Monoclinic Ca6Se4S from first principles

Ca6Se4S was built from Ca6S5 (C2/m) by replacing 80% of the S by Se in an ordered pattern.

Our DFT code relaxed the cell in HSE06, with our DFT code's soft PAW datasets, plane waves to 420 eV, Gaussian smearing of 0.02 eV, and energies, forces and stresses corrected to twice the k-points along each axis by r2SCAN's change. A copy was also relaxed with r2SCAN (our DFT code) and the machine-learned potential MACE-MPA-0+D3(BJ).

Computing times, on virtual CPUs of a shared AMD EPYC server
Method | k-points | One run
HSE06 (our DFT code) | 3×3×3 | 94 s on 2 CPUs
r2SCAN (our DFT code) | 5×5×4 | 2.9 min on 1 CPU
r2SCAN+D4 (our DFT code) | 5×5×4 | 90 s on 1 CPU
SCAN0 (VASP) | 3×3×2 | not given
MACE-MPA-0+D3(BJ) | n/a | under 1 s on 1 CPU
One run is the wall time to compute the 11-atom cell from scratch, at fixed geometry with those k-points, plus any analysis of its bands, orbitals and charges, which differs between methods. Semilocal runs correct the energies, forces and stresses of HSE06 (our DFT code) for a coarse k-mesh, and a single run's time leaves them out.

The formation energy's elemental references include the S8 molecule.

Band gap (eV): HSE06 gives 0.89, r2SCAN gives 0.50
Formation energy (eV/atom): HSE06 gives −1.985, r2SCAN gives −2.091, MACE-MPA-0+D3(BJ) gives −1.898
Volume per atom (Å³): HSE06 gives 27.50, r2SCAN gives 27.42, MACE-MPA-0+D3(BJ) gives 26.54
Bulk modulus (GPa): MACE-MPA-0+D3(BJ) gives 46

In HSE06 the gap is indirect. SCAN0 typically makes a semiconductor's gap 0.7 eV too wide. The hybrid SCAN0 in the program VASP disagrees on the band gap, giving 1.74 eV. PBEsol in our DFT code disagrees on the band gap, giving 0.12 eV.

At 0 K, HSE06 finds no imaginary vibration at the zone centre. Its HSE06 energy of mixing from Ca6S5 and Ca6Se5 in the C2/m structure is +5 meV/atom.

The crystal is monoclinic (C2). Its primitive cell in POSCAR format:
Ca6Se4S
1.0
3.587 -6.2259 0.0052
3.587 6.2259 0.0052
-2.3859 0 6.7697
Se S Ca
4 1 6
Direct
0 0 0
0.3325 0.6675 0
0.8349 0.1651 0.5
0.167 0.833 0.5
0.6671 0.3329 0
0.2624 0.256 0.7494
0.744 0.7376 0.2506
0.9057 0.5773 0.7508
0.0794 0.4157 0.2479
0.4227 0.0943 0.2492
0.5843 0.9206 0.7521